Relaxed structures: LaZnSbO

In LaZnSbO, every O atom was replaced by S or Se. Each began in the structure of LaZnSbO, and the atoms and the lattice relaxed within its symmetry.

LaZnSbO (P4/nmm), relaxed in PBE:
{"group": "P4/nmm", "origin": 2, "cell": {"a": 4.247, "c": 9.65}, "sites": [["La", "2c", 0.25, 0.25, 0.8804], ["O", "2a", 0.25, 0.75, 0], ["Sb", "2c", 0.25, 0.25, 0.3203], ["Zn", "2b", 0.25, 0.75, 0.5]]}

LaZnSbSe (P4/nmm), relaxed in r2SCAN:
{"group": "P4/nmm", "origin": 2, "cell": {"a": 4.886, "c": 8.887}, "sites": [["La", "2c", 0.25, 0.25, 0.815], ["Sb", "2c", 0.25, 0.25, 0.3562], ["Se", "2a", 0.25, 0.75, 0], ["Zn", "2b", 0.25, 0.75, 0.5]]}
